Computed properties of InGa3AsBi3 (Amm2)

This crystal was built from InAl3AsSb3 (Amm2; itself made from AlSb by substitution) by replacing Al by Ga, then replacing Sb by Bi.

r2SCAN: meta-GGA DFT (VASP), gave the structure
PBEsol: plane-wave DFT (VASP), relaxed for itself
PET-OMat-S: machine-learned potential, relaxed for itself
MN15: hybrid DFT (VASP), at the r2SCAN geometry

Computing times, on virtual CPUs of a shared Intel Xeon server
Method | k-points | One run
r2SCAN (VASP) | 6×4×4 | not given
r2SCAN (GPAW) | 6×4×4 | 5.2 min on 8 CPUs
PBEsol (VASP) | 6×4×4 | not given
MS2 (VASP) | 6×4×4 | not given
MN15 (VASP) | 3×2×2 | not given
PET-OMat-S | n/a | under 1 s on 1 CPU
One run is the wall time to compute the 8-atom cell from scratch, at fixed geometry with those k-points, plus any analysis of its bands, orbitals and charges, which differs between methods.

Spin-orbit coupling is left out of the properties listed below, though the crystal holds Bi. MN15 is a global hybrid meta-GGA of the Minnesota family, with many parameters that were fitted to molecules. MN15 typically makes a semiconductor's gap 1.1 eV too wide. A review of the runs doubts the band gap from MN15 (VASP), as the k-mesh, or the interpolation on it, may be too coarse.

Property | r2SCAN | PBEsol | PET-OMat-S | MN15
Band gap (eV) | 0.00 | 0.00 | n/a | 0.91
Formation energy (eV/atom) | −0.102 | 0.002 | −0.025 | n/a
Volume per atom (Å³) | 31.08 | 30.77 | 32.64 | n/a
Bulk modulus (GPa) | 45 | 44 | 37 | n/a
Shear modulus (GPa) | 22 | 19 | 19 | n/a
Debye temperature from elasticity (K) | 190 | 175 | 179 | n/a
Highest TO phonon at Γ (cm⁻¹) | n/a | 214 | 202 | n/a

It has no band gap in r2SCAN.

At 0 K, PBEsol finds no imaginary vibration at the zone centre.

The crystal is orthorhombic (Amm2). Its primitive cell in JSON:
{"lattice_angstrom": [[4.4493, 0.0, 0.0], [0.0, 4.4414, 6.291], [0.0, -4.4414, 6.291]], "species": ["Ga", "Ga", "Ga", "As", "In", "Bi", "Bi", "Bi"], "fractional": [[0.5, 0.4796, 0.0082], [0.0, 0.4992, 0.4992], [0.5, 0.0082, 0.4796], [0.5, 0.1338, 0.1338], [0.0, 0.0129, 0.0129], [0.0, 0.6136, 0.1276], [0.0, 0.1276, 0.6136], [0.5, 0.6251, 0.6251]]}